Relaxed structures: NaMo3S3

Films of NaMo3S3 with (0001) faces were cut to different thicknesses. Each has the bulk's composition, and bare surfaces. Indices refer to the conventional cell of the ordered crystal (P63/m). The in-plane lattice was held at the bulk's, and all atoms relaxed.

The (0001) surface of NaMo3S3 (P63/m), 4.4 Å film, relaxed in PBE (VASP):
14
Lattice="8.5216 0 0 -4.2608 7.3799 0 0 0 15.216" pbc="T T F"
S 5.713 0 6.535
S 1.404 2.432 6.535
S -2.857 4.948 6.535
Mo 1.5 0 6.572
Mo -0.75 1.299 6.572
Mo 3.511 6.081 6.572
Na 4.261 2.46 7.608
Na 0 4.92 7.608
Mo 7.021 0 8.644
Mo 0.75 1.299 8.644
Mo -3.511 6.081 8.644
S 2.809 0 8.681
S -1.404 2.432 8.681
S 2.856 4.948 8.681

The (0001) surface of NaMo3S3 (P63/m), 6.6 Å film, relaxed in PBE (VASP):
21
Lattice="8.5216 0 0 -4.2608 7.3799 0 0 0 17.432" pbc="T T F"
S 5.686 0.04 6.504
Mo -0.695 1.257 6.548
S 1.452 2.436 6.504
S 5.644 4.905 6.504
Mo 3.52 6.15 6.548
Mo -2.825 7.353 6.548
Na 4.261 2.46 6.88
S 2.855 0.001 8.716
Mo 6.932 0.016 8.716
Mo 0.808 1.369 8.716
S 7.093 2.472 8.716
Na 0 4.92 8.716
S 2.834 4.907 8.716
Mo 5.042 5.996 8.716
Na 4.261 2.46 10.552
S 5.686 0.04 10.928
Mo -0.695 1.257 10.884
S 1.452 2.436 10.928
S 5.644 4.905 10.928
Mo 3.52 6.15 10.884
Mo -2.825 7.353 10.884

The (0001) surface of NaMo3S3 (P63/m), 8.9 Å film, relaxed in PBE (VASP):
28
Lattice="8.5216 0 0 -4.2608 7.3799 0 0 0 19.648" pbc="T T F"
S 1.397 2.463 6.473
S -2.826 4.938 6.473
S 1.429 7.358 6.473
Mo 1.465 0.011 6.565
Mo 7.779 1.263 6.565
Mo 3.538 6.105 6.565
Na 4.261 2.46 7.483
Na 0 4.92 7.487
S 2.853 0.026 8.716
Mo 0.773 1.365 8.677
S 7.073 2.458 8.716
S 2.857 4.896 8.716
Mo -3.465 6.028 8.677
Mo 2.692 7.366 8.677
S 1.404 2.484 10.932
S -2.812 4.922 10.932
S 1.408 7.354 10.932
Mo 1.569 0.013 10.971
Mo 7.726 1.352 10.971
Mo 3.488 6.015 10.971
Na 4.261 2.46 12.161
Na 0 4.92 12.165
Mo 0.723 1.275 13.083
Mo -3.518 6.116 13.083
Mo 2.795 7.369 13.083
S 2.832 0.022 13.175
S 7.087 2.442 13.175
S 2.864 4.917 13.175

The (0001) surface of NaMo3S3 (P63/m), 11.1 Å film, relaxed in PBE (VASP):
35
Lattice="8.5216 0 0 -4.2608 7.3799 0 0 0 21.8639" pbc="T T F"
Mo 1.434 0.101 6.542
Mo 7.717 1.191 6.542
S 1.244 2.552 6.487
S -2.673 5.026 6.487
Mo 3.632 6.087 6.542
S 1.429 7.182 6.487
Na 4.261 2.46 7.174
Na 0 4.92 7.686
S 2.857 0.257 8.728
Mo 0.672 1.417 8.692
S 6.871 2.346 8.728
S 3.055 4.777 8.728
Mo -3.369 6.089 8.692
Mo 2.697 7.253 8.692
Mo 1.529 0.122 10.932
Mo 7.651 1.263 10.932
Na 4.261 2.46 10.932
S 1.23 2.591 10.932
S -2.632 5.019 10.932
Mo 3.602 5.995 10.932
S 1.402 7.15 10.932
S 2.857 0.257 13.135
S 6.871 2.346 13.135
S 3.055 4.777 13.135
Mo 0.672 1.417 13.172
Mo -3.369 6.089 13.172
Mo 2.697 7.253 13.172
Na 0 4.92 14.178
Na 4.261 2.46 14.689
Mo 1.434 0.101 15.322
Mo 7.717 1.191 15.322
Mo 3.632 6.087 15.322
S 1.244 2.552 15.376
S -2.673 5.026 15.376
S 1.429 7.182 15.376
